Relaxed structures: YMn2B6

In YMn2B6, every Y atom was replaced by Sc, Er or Lu. Each began in the structure of YMn2B6, and the atoms and the lattice relaxed within its symmetry.

YMn2B6 (Immm), spin-polarized, relaxed in PBEsol (VASP):
{"group": "Immm", "cell": {"a": 3.071, "b": 6.234, "c": 8.225}, "sites": [["B", "4h", 0, 0.1421, 0.5], ["B", "8l", 0, 0.2385, 0.3038], ["Mn", "4j", 0, 0.5, 0.1539], ["Y", "2a", 0, 0, 0]]}

ScMn2B6 (Immm), spin-polarized, relaxed in PBEsol (VASP):
{"group": "Immm", "cell": {"a": 3.005, "b": 6.061, "c": 8.288}, "sites": [["B", "4h", 0, 0.1495, 0.5], ["B", "8l", 0, 0.2444, 0.3062], ["Mn", "4j", 0, 0.5, 0.1516], ["Sc", "2a", 0, 0, 0]]}

LuMn2B6 (Immm), spin-polarized, relaxed in PBEsol (VASP):
{"group": "Immm", "cell": {"a": 3.044, "b": 6.171, "c": 8.233}, "sites": [["B", "4h", 0, 0.1448, 0.5], ["B", "8l", 0, 0.2408, 0.3049], ["Lu", "2a", 0, 0, 0], ["Mn", "4j", 0, 0.5, 0.1533]]}

ScMn2B6 (Immm), held on the lattice of YMn2B6, spin-polarized, relaxed in r2SCAN (VASP):
{"group": "Immm", "cell": {"a": 3.101, "b": 6.418, "c": 8.228}, "sites": [["B", "4h", 0, 0.1436, 0.5], ["B", "8l", 0, 0.2381, 0.3044], ["Mn", "4j", 0, 0.5, 0.1567], ["Sc", "2a", 0, 0, 0]]}

ScMn2B6 (Immm), held on the lattice of YMn2B6, spin-polarized, relaxed in PBEsol (VASP):
{"group": "Immm", "cell": {"a": 3.071, "b": 6.234, "c": 8.225}, "sites": [["B", "4h", 0, 0.1449, 0.5], ["B", "8l", 0, 0.2419, 0.305], ["Mn", "4j", 0, 0.5, 0.1536], ["Sc", "2a", 0, 0, 0]]}
